Relaxed structures: Ca2CoNi3As4

In Ca2CoNi3As4, one Ni atom in 9 (4-fold site) was replaced by Mn, Fe or Pd. All runs used one cell of 30 atoms, in which the atoms and the lattice relaxed.

Ca2CoNi3As4 (C222), spin-polarized, relaxed in r2SCAN:
{"group": "C222", "cell": {"a": 5.803, "b": 5.806, "c": 9.621}, "sites": [["As", "2c", 0, 0.5, 0.5], ["As", "2d", 0, 0, 0.5], ["As", "4k", 0.25, 0.25, 0.8676], ["Ca", "4k", 0.25, 0.25, 0.2495], ["Co", "2a", 0, 0, 0], ["Ni", "2b", 0, 0.5, 0], ["Ni", "4k", 0.25, 0.25, 0.6221]]}

Ca2CoNi3As4 (C222), spin-polarized, relaxed in PBEsol:
{"group": "C222", "cell": {"a": 5.725, "b": 5.736, "c": 9.611}, "sites": [["As", "2c", 0, 0.5, 0.5], ["As", "2d", 0, 0, 0.5], ["As", "4k", 0.25, 0.25, 0.8685], ["Ca", "4k", 0.25, 0.25, 0.2488], ["Co", "2a", 0, 0, 0], ["Ni", "2b", 0, 0.5, 0], ["Ni", "4k", 0.25, 0.25, 0.6259]]}

Mn substituting for Ni (4-fold site) in Ca2CoNi3As4 (C222), 1 in 9, spin-polarized, relaxed in r2SCAN:
{"group": "C222", "cell": {"a": 5.843, "b": 17.458, "c": 9.744}, "sites": [["As", "2c", 0, 0.5, 0.5], ["As", "2d", 0, 0, 0.5], ["As", "4h", 0, 0.1675, 0.5], ["As", "4h", 0, 0.333, 0.5], ["As", "4k", 0.25, 0.25, 0.1355], ["As", "8l", 0.2396, 0.0868, 0.8606], ["Ca", "4k", 0.25, 0.25, 0.746], ["Ca", "8l", 0.2468, 0.0851, 0.2564], ["Co", "2a", 0, 0, 0], ["Co", "4g", 0, 0.3339, 0], ["Mn", "2b", 0, 0.5, 0], ["Ni", "4g", 0, 0.1702, 0], ["Ni", "4k", 0.25, 0.25, 0.379], ["Ni", "8l", 0.2497, 0.0835, 0.6183]]}

Mn substituting for Ni (4-fold site) in Ca2CoNi3As4 (C222), 1 in 9, spin-polarized, relaxed in PBEsol (doubtful):
{"group": "C222", "cell": {"a": 5.728, "b": 17.139, "c": 9.652}, "sites": [["As", "2c", 0, 0.5, 0.5], ["As", "2d", 0, 0, 0.5], ["As", "4h", 0, 0.167, 0.5], ["As", "4h", 0, 0.3331, 0.5], ["As", "4k", 0.25, 0.25, 0.1306], ["As", "8l", 0.2494, 0.4168, 0.8678], ["Ca", "4k", 0.25, 0.25, 0.7516], ["Ca", "8l", 0.2476, 0.0837, 0.2522], ["Co", "2a", 0, 0, 0], ["Co", "4g", 0, 0.334, 0], ["Mn", "2b", 0, 0.5, 0], ["Ni", "4g", 0, 0.1681, 0], ["Ni", "4k", 0.25, 0.25, 0.3723], ["Ni", "8l", 0.2499, 0.4166, 0.6252]]}

Fe substituting for Ni (4-fold site) in Ca2CoNi3As4 (C222), 1 in 9, spin-polarized, relaxed in r2SCAN:
{"group": "C222", "cell": {"a": 5.814, "b": 17.379, "c": 9.747}, "sites": [["As", "2c", 0, 0.5, 0.5], ["As", "2d", 0, 0, 0.5], ["As", "4h", 0, 0.1676, 0.5], ["As", "4h", 0, 0.3329, 0.5], ["As", "4k", 0.25, 0.25, 0.1342], ["As", "8l", 0.2431, 0.0852, 0.8615], ["Ca", "4k", 0.25, 0.25, 0.748], ["Ca", "8l", 0.2491, 0.084, 0.2546], ["Co", "2a", 0, 0, 0], ["Co", "4g", 0, 0.3359, 0], ["Fe", "2b", 0, 0.5, 0], ["Ni", "4g", 0, 0.169, 0], ["Ni", "4k", 0.25, 0.25, 0.3775], ["Ni", "8l", 0.2493, 0.0837, 0.6194]]}

Fe substituting for Ni (4-fold site) in Ca2CoNi3As4 (C222), 1 in 9, spin-polarized, relaxed in PBEsol:
{"group": "C222", "cell": {"a": 5.722, "b": 17.209, "c": 9.593}, "sites": [["As", "2c", 0, 0.5, 0.5], ["As", "2d", 0, 0, 0.5], ["As", "4h", 0, 0.1668, 0.5], ["As", "4h", 0, 0.3332, 0.5], ["As", "4k", 0.25, 0.25, 0.1296], ["As", "8l", 0.2463, 0.4184, 0.8702], ["Ca", "4k", 0.25, 0.25, 0.7522], ["Ca", "8l", 0.2483, 0.0837, 0.2504], ["Co", "2a", 0, 0, 0], ["Co", "4g", 0, 0.3341, 0], ["Fe", "2b", 0, 0.5, 0], ["Ni", "4g", 0, 0.1659, 0], ["Ni", "4k", 0.25, 0.25, 0.373], ["Ni", "8l", 0.25, 0.4166, 0.6261]]}

Pd substituting for Ni (4-fold site) in Ca2CoNi3As4 (C222), 1 in 9, spin-polarized, relaxed in r2SCAN:
{"group": "C222", "cell": {"a": 5.839, "b": 17.533, "c": 9.626}, "sites": [["As", "2c", 0, 0.5, 0.5], ["As", "2d", 0, 0, 0.5], ["As", "4h", 0, 0.1672, 0.5], ["As", "4h", 0, 0.3333, 0.5], ["As", "4k", 0.25, 0.25, 0.134], ["As", "8l", 0.2374, 0.0878, 0.864], ["Ca", "4k", 0.25, 0.25, 0.7481], ["Ca", "8l", 0.2473, 0.4166, 0.2511], ["Co", "2a", 0, 0, 0], ["Co", "4g", 0, 0.3326, 0], ["Ni", "4g", 0, 0.1694, 0], ["Ni", "4k", 0.25, 0.25, 0.3794], ["Ni", "8l", 0.2486, 0.0838, 0.62], ["Pd", "2b", 0, 0.5, 0]]}

Pd substituting for Ni (4-fold site) in Ca2CoNi3As4 (C222), 1 in 9, spin-polarized, relaxed in PBEsol:
{"group": "C222", "cell": {"a": 5.758, "b": 17.325, "c": 9.614}, "sites": [["As", "2c", 0, 0.5, 0.5], ["As", "2d", 0, 0, 0.5], ["As", "4h", 0, 0.1671, 0.5], ["As", "4h", 0, 0.3332, 0.5], ["As", "4k", 0.25, 0.25, 0.1328], ["As", "8l", 0.2373, 0.0875, 0.865], ["Ca", "4k", 0.25, 0.25, 0.749], ["Ca", "8l", 0.2474, 0.4165, 0.2509], ["Co", "2a", 0, 0, 0], ["Co", "4g", 0, 0.3333, 0], ["Ni", "4g", 0, 0.1694, 0], ["Ni", "4k", 0.25, 0.25, 0.3755], ["Ni", "8l", 0.2491, 0.0836, 0.6237], ["Pd", "2b", 0, 0.5, 0]]}
